Relaxed structures: ScAlO3

In ScAlO3, every Sc atom was replaced by Ga, Y or Bi. Each began in the structure of ScAlO3, and the atoms and the lattice relaxed within its symmetry.

YAlO3 (R32), held on the lattice of ScAlO3, relaxed in PBE (VASP):
{"group": "R32", "cell": {"a": 5.111, "c": 13.71}, "sites": [["Al", "6c", 0, 0, 0.1027], ["O", "9d", 0, 0.2649, 0], ["O", "9e", 0, 0.6507, 0.5], ["Y", "6c", 0, 0, 0.3924]]}
